Magnetic moments of CsRb2FeF5 (P4/mbm)

The starting structure is that of CsRb2PdF5 (P4/mbm), with Pd replaced by Fe.

Method
VASP relaxed the atoms and the lattice in PBE+U, with PBE PAW potentials (F, Fe_pv, Rb_sv, Cs_sv), a 520 eV cutoff, Gaussian smearing of 0.05 eV, U = 5.3 eV on Fe d and 3×3×4 k-points along the computed cell's own vectors. r2SCAN was run once at that geometry, with no U, from the same starting spins. The spins are collinear and spin–orbit coupling is left out, so no moment has an orbital part. An atom's moment is the part within a sphere round it, so the atoms' moments needn't add up to the cell's. In a test, such moments on V to Ni lay typically 0.2 to 0.4 μB from measured ordered moments. In a test, a search of spin orders like the one below ended with antiparallel spins for three in four known antiferromagnets, and with parallel ones for seven in eight ferromagnets.

Computing times, on virtual CPUs of a shared Intel Xeon server
Method | k-points | Work | Runs | Total CPU time
PBE+U (VASP) | 3×3×4 | 1 cell of 18 atoms, relaxed | 3 | 59 min
r2SCAN (VASP) | 3×3×4 | 1 cell of 18 atoms, fixed geometry | 1 | 57 min
A total includes any relaxation, mostly from another method's geometry, and further runs for band edges, spin states, other properties or references, whose cells and meshes can differ.

The PBE+U formation energy is against the pure elements, each relaxed by the same method but with no U on Fe. It includes the fitted corrections of Wang et al. (2021) that the Materials Project uses: −0.462 eV for each F and −2.256 eV for each Fe. In a test on known compounds, such values lay typically 0.05 eV per atom from measured enthalpies, and over 0.18 in one case of ten. It doesn't show whether the crystal is stable against other compounds.

Structure
The crystal is tetragonal, P4/mbm (No. 127), with a = 7.700 Å, c = 6.592 Å. These and the sites are of the conventional cell, and the computed one has 18 atoms.

Element | Site | Position | Spin moment in PBE+U (μB) | Spin moment in r2SCAN (μB)
F | 8k | 0.3726, 0.1274, 0.2095 | 0.04 | 0.07
F | 2b | 0, 0, 1/2 | 0.00 | 0.00
Fe | 2d | 0, 1/2, 0 | 3.77 | 3.70
Rb | 4h | 0.1798, 0.3202, 1/2 | 0.00 | 0.00
Cs | 2a | 0, 0, 0 | 0.00 | 0.00

Results
Property | Method and value
Net spin moment of the 18-atom cell | PBE+U gives 8.00 μB, r2SCAN gives 8.01 μB
Formation energy | PBE+U gives −2.797 eV/atom
Volume | PBE+U gives 21.71 Å³ per atom

In PBE+U the state given has parallel spins, and a gap at the computed k-points. Its spins started with sizes of 5 μB on Fe. The crystal was first relaxed from a start with parallel spins, and one other pattern of signs was then tried at that geometry. The first state is the one given. The other had antiparallel spins that cancel, and lay within 1 meV per atom of Fe of it, above or below. So small a difference leaves the true order open. The relaxation kept the symmetry of the atoms and their starting spins. Any distortions of under 0.02 Å were then averaged out.